Relaxed structures: Rh5Ga2As

Biaxial strain was applied to Rh5Ga2As in the (100) plane. Positive strain is tensile. Indices refer to the conventional cell of the ordered crystal (Pbam). The atoms and the rest of the lattice relaxed, so that the only stress is the imposed one.

Rh5Ga2As (Pbam), +0.5% biaxial strain in the (100) plane, relaxed in PBEsol (VASP):
{"group": "Pbam", "cell": {"a": 5.352, "b": 10.183, "c": 4.044}, "sites": [["As", "2c", 0, 0.5, 0], ["Ga", "4h", 0.1212, 0.1472, 0.5], ["Rh", "2a", 0, 0, 0], ["Rh", "4g", 0.1361, 0.7257, 0], ["Rh", "4h", 0.1659, 0.3955, 0.5]]}

Rh5Ga2As (Pbam), +1% biaxial strain in the (100) plane, relaxed in PBEsol (VASP):
{"group": "Pbam", "cell": {"a": 5.321, "b": 10.233, "c": 4.064}, "sites": [["As", "2c", 0, 0.5, 0], ["Ga", "4h", 0.1222, 0.1472, 0.5], ["Rh", "2a", 0, 0, 0], ["Rh", "4g", 0.1367, 0.7253, 0], ["Rh", "4h", 0.165, 0.3951, 0.5]]}

Rh5Ga2As (Pbam), +1.5% biaxial strain in the (100) plane, relaxed in PBEsol (VASP):
{"group": "Pbam", "cell": {"a": 5.291, "b": 10.284, "c": 4.084}, "sites": [["As", "2c", 0, 0.5, 0], ["Ga", "4h", 0.1231, 0.1472, 0.5], ["Rh", "2a", 0, 0, 0], ["Rh", "4g", 0.1372, 0.7248, 0], ["Rh", "4h", 0.1641, 0.3947, 0.5]]}

Rh5Ga2As (Pbam), +1.5% biaxial strain in the (100) plane, other dimensions held, relaxed in PBEsol (VASP):
{"group": "Pbam", "cell": {"a": 5.386, "b": 10.284, "c": 4.084}, "sites": [["As", "2c", 0, 0.5, 0], ["Ga", "4h", 0.1181, 0.1483, 0.5], ["Rh", "2a", 0, 0, 0], ["Rh", "4g", 0.1379, 0.7246, 0], ["Rh", "4h", 0.1648, 0.3955, 0.5]]}
